Relaxed structures: HfCo2

A uniaxial stress strained HfCo2 along [001]. Positive strain is tensile. The atoms and the rest of the lattice relaxed, so that the only stress is the imposed one.

HfCo2 (Fd-3m), spin-polarized, relaxed in PBE (GPAW):
{"group": "Fd-3m", "origin": 2, "cell": {"a": 6.893}, "sites": [["Co", "16d", 0, 0, 0.5], ["Hf", "8a", 0.125, 0.125, 0.125]]}

HfCo2 (Fd-3m), +1% uniaxial strain along [001], spin-polarized, relaxed in PBE (GPAW):
{"group": "I4_1/amd", "origin": 2, "cell": {"a": 4.859, "c": 6.962}, "sites": [["Co", "8c", 0, 0, 0], ["Hf", "4b", 0, 0.25, 0.375]]}

HfCo2 (Fd-3m), +2% uniaxial strain along [001], spin-polarized, relaxed in PBE (GPAW):
{"group": "I4_1/amd", "origin": 2, "cell": {"a": 4.844, "c": 7.03}, "sites": [["Co", "8c", 0, 0, 0], ["Hf", "4b", 0, 0.25, 0.375]]}

HfCo2 (Fd-3m), +3% uniaxial strain along [001], spin-polarized, relaxed in PBE (GPAW):
{"group": "I4_1/amd", "origin": 2, "cell": {"a": 4.83, "c": 7.099}, "sites": [["Co", "8c", 0, 0, 0], ["Hf", "4b", 0, 0.25, 0.375]]}

HfCo2 (Fd-3m), +3% uniaxial strain along [001], other dimensions held, spin-polarized, relaxed in PBE (GPAW):
{"group": "I4_1/amd", "origin": 2, "cell": {"a": 4.874, "c": 7.099}, "sites": [["Co", "8c", 0, 0, 0], ["Hf", "4b", 0, 0.25, 0.375]]}
